Relaxed structures: Ba2CdWO6

In Ba2CdWO6, one Cd atom in 4 was replaced by Li, Ga or Hg. All runs used one cell of 40 atoms, in which the atoms and the lattice relaxed.

Ba2CdWO6 (Fm-3m), relaxed in r2SCAN:
{"group": "Fm-3m", "cell": {"a": 8.363}, "sites": [["Ba", "8c", 0.25, 0.25, 0.25], ["Cd", "4a", 0, 0, 0], ["O", "24e", 0, 0, 0.2704], ["W", "4b", 0, 0, 0.5]]}

Ba2CdWO6 (Fm-3m), relaxed in PBEsol:
{"group": "Fm-3m", "cell": {"a": 8.317}, "sites": [["Ba", "8c", 0.25, 0.25, 0.25], ["Cd", "4a", 0, 0, 0], ["O", "24e", 0, 0, 0.2695], ["W", "4b", 0, 0, 0.5]]}

Ba2CdWO6 (Fm-3m), relaxed in r2SCAN+D3(BJ):
{"group": "Fm-3m", "cell": {"a": 8.337}, "sites": [["Ba", "8c", 0.25, 0.25, 0.25], ["Cd", "4a", 0, 0, 0], ["O", "24e", 0, 0, 0.27], ["W", "4b", 0, 0, 0.5]]}

Li substituting for Cd in Ba2CdWO6 (Fm-3m), 1 in 4, spin-polarized, relaxed in r2SCAN:
{"group": "Pm-3m", "cell": {"a": 8.325}, "sites": [["Ba", "8g", 0.2454, 0.2454, 0.2454], ["Cd", "3c", 0, 0.5, 0.5], ["Li", "1a", 0, 0, 0], ["O", "6e", 0, 0, 0.2694], ["O", "6f", 0.2696, 0.5, 0.5], ["O", "12h", 0, 0.2306, 0.5], ["W", "1b", 0.5, 0.5, 0.5], ["W", "3d", 0, 0, 0.5]]}

Li substituting for Cd in Ba2CdWO6 (Fm-3m), 1 in 4, spin-polarized, relaxed in PBEsol:
{"group": "Pm-3m", "cell": {"a": 8.27}, "sites": [["Ba", "8g", 0.2447, 0.2447, 0.2447], ["Cd", "3c", 0, 0.5, 0.5], ["Li", "1a", 0, 0, 0], ["O", "6e", 0, 0, 0.2677], ["O", "6f", 0.2684, 0.5, 0.5], ["O", "12h", 0, 0.2317, 0.5], ["W", "1b", 0.5, 0.5, 0.5], ["W", "3d", 0, 0, 0.5]]}

Li substituting for Cd in Ba2CdWO6 (Fm-3m), 1 in 4, spin-polarized, relaxed in r2SCAN+D3(BJ):
{"group": "Pm-3m", "cell": {"a": 8.296}, "sites": [["Ba", "8g", 0.2453, 0.2453, 0.2453], ["Cd", "3c", 0, 0.5, 0.5], ["Li", "1a", 0, 0, 0], ["O", "6e", 0, 0, 0.2687], ["O", "6f", 0.2692, 0.5, 0.5], ["O", "12h", 0, 0.2311, 0.5], ["W", "1b", 0.5, 0.5, 0.5], ["W", "3d", 0, 0, 0.5]]}

Ga substituting for Cd in Ba2CdWO6 (Fm-3m), 1 in 4, spin-polarized, relaxed in r2SCAN:
{"group": "Pm-3m", "cell": {"a": 8.281}, "sites": [["Ba", "8g", 0.2491, 0.2491, 0.2491], ["Cd", "3c", 0, 0.5, 0.5], ["Ga", "1a", 0, 0, 0], ["O", "6e", 0, 0, 0.2533], ["O", "6f", 0.269, 0.5, 0.5], ["O", "12h", 0, 0.2297, 0.5], ["W", "1b", 0.5, 0.5, 0.5], ["W", "3d", 0, 0, 0.5]]}

Ga substituting for Cd in Ba2CdWO6 (Fm-3m), 1 in 4, spin-polarized, relaxed in PBEsol (doubtful):
{"group": "Pm-3m", "cell": {"a": 8.241}, "sites": [["Ba", "8g", 0.2493, 0.2493, 0.2493], ["Cd", "3c", 0, 0.5, 0.5], ["Ga", "1a", 0, 0, 0], ["O", "6e", 0, 0, 0.2543], ["O", "6f", 0.2681, 0.5, 0.5], ["O", "12h", 0, 0.2306, 0.5], ["W", "1b", 0.5, 0.5, 0.5], ["W", "3d", 0, 0, 0.5]]}

Ga substituting for Cd in Ba2CdWO6 (Fm-3m), 1 in 4, spin-polarized, relaxed in r2SCAN+D3(BJ):
{"group": "Pm-3m", "cell": {"a": 8.256}, "sites": [["Ba", "8g", 0.2491, 0.2491, 0.2491], ["Cd", "3c", 0, 0.5, 0.5], ["Ga", "1a", 0, 0, 0], ["O", "6e", 0, 0, 0.2531], ["O", "6f", 0.2686, 0.5, 0.5], ["O", "12h", 0, 0.2301, 0.5], ["W", "1b", 0.5, 0.5, 0.5], ["W", "3d", 0, 0, 0.5]]}

Hg substituting for Cd in Ba2CdWO6 (Fm-3m), 1 in 4, relaxed in r2SCAN:
{"group": "Pm-3m", "cell": {"a": 8.388}, "sites": [["Ba", "8g", 0.2504, 0.2504, 0.2504], ["Cd", "3c", 0, 0.5, 0.5], ["Hg", "1a", 0, 0, 0], ["O", "6e", 0, 0, 0.2731], ["O", "6f", 0.2709, 0.5, 0.5], ["O", "12h", 0, 0.2295, 0.5], ["W", "1b", 0.5, 0.5, 0.5], ["W", "3d", 0, 0, 0.5]]}

Hg substituting for Cd in Ba2CdWO6 (Fm-3m), 1 in 4, relaxed in PBEsol:
{"group": "Pm-3m", "cell": {"a": 8.342}, "sites": [["Ba", "8g", 0.2504, 0.2504, 0.2504], ["Cd", "3c", 0, 0.5, 0.5], ["Hg", "1a", 0, 0, 0], ["O", "6e", 0, 0, 0.2721], ["O", "6f", 0.2699, 0.5, 0.5], ["O", "12h", 0, 0.2305, 0.5], ["W", "1b", 0.5, 0.5, 0.5], ["W", "3d", 0, 0, 0.5]]}

Hg substituting for Cd in Ba2CdWO6 (Fm-3m), 1 in 4, relaxed in r2SCAN+D3(BJ):
{"group": "Pm-3m", "cell": {"a": 8.362}, "sites": [["Ba", "8g", 0.2504, 0.2504, 0.2504], ["Cd", "3c", 0, 0.5, 0.5], ["Hg", "1a", 0, 0, 0], ["O", "6e", 0, 0, 0.2727], ["O", "6f", 0.2705, 0.5, 0.5], ["O", "12h", 0, 0.2299, 0.5], ["W", "1b", 0.5, 0.5, 0.5], ["W", "3d", 0, 0, 0.5]]}

Hg substituting for Cd in Ba2CdWO6 (Fm-3m), 1 in 4, relaxed in HSE06:
{"group": "Pm-3m", "cell": {"a": 8.376}, "sites": [["Ba", "8g", 0.2504, 0.2504, 0.2504], ["Cd", "3c", 0, 0.5, 0.5], ["Hg", "1a", 0, 0, 0], ["O", "6e", 0, 0, 0.2735], ["O", "6f", 0.2716, 0.5, 0.5], ["O", "12h", 0, 0.2288, 0.5], ["W", "1b", 0.5, 0.5, 0.5], ["W", "3d", 0, 0, 0.5]]}
